BaLaAgS3 (Cmcm)

The starting structure is a calculated one from the Open Quantum Materials Database.

Method
The DFT code relaxed the cell in HSE06, with the DFT code's soft PAW datasets, plane waves to 420 eV, Gaussian smearing of 0.02 eV. That geometry also served for r2SCAN+SOC. A copy was also relaxed with r2SCAN and the machine-learned potential SevenNet-l3i5.

Computing times, on virtual CPUs of a shared AMD EPYC server
Method | k-points | One run
HSE06 | 7×7×3 | 2.2 min on 8 CPUs
r2SCAN | 7×7×3 | 88 s on 1 CPU
r2SCAN+SOC | 7×7×3 | 2.2 min on 2 CPUs
DD-r2SCANH | 4×4×2 | 2.9 min on 2 CPUs
SevenNet-l3i5 | n/a | under 1 s on 1 CPU
One run is the wall time to compute the 12-atom cell from scratch, at fixed geometry with those k-points, plus any analysis of its bands, orbitals and charges, which differs between methods. One run of DD-r2SCANH leaves out the run for its permittivity.

The formation energy's elemental references include the S8 molecule.

Structure
data_BaLaAgS3
_symmetry_space_group_name_H-M 'Cmcm'
_symmetry_Int_Tables_number 63
_cell_length_a 4.248
_cell_length_b 13.798
_cell_length_c 10.796
_cell_angle_alpha 90
_cell_angle_beta 90
_cell_angle_gamma 90
loop_
_atom_site_label
_atom_site_fract_x
_atom_site_fract_y
_atom_site_fract_z
S1 0 0.0809 0.75
S2 0 0.6359 0.0631
Ag1 0 0.526 0.25
Ba1 0 0.2516 0.25
La1 0 0 0

Properties
Property | Method and value
Band gap (eV) | HSE06 gives 2.70, r2SCAN gives 2.20, r2SCAN+SOC gives 2.20
Formation energy (eV/atom) | HSE06 gives −1.878, r2SCAN gives −1.963, SevenNet-l3i5 gives −1.698
Volume per atom (Å³) | HSE06 gives 26.37, r2SCAN gives 26.41, SevenNet-l3i5 gives 26.74
Bulk modulus (GPa) | SevenNet-l3i5 gives 45
Harmonic-mean electron mass (m_e) | r2SCAN gives 0.818
Harmonic-mean hole mass (m_e) | r2SCAN gives 0.67
Shear modulus (GPa) | SevenNet-l3i5 gives 16
Debye temperature from elasticity (K) | SevenNet-l3i5 gives 200

In HSE06 the gap is indirect.

Stability
At 0 K, PBEsol in a DFT program finds a vibration that is very soft or unstable.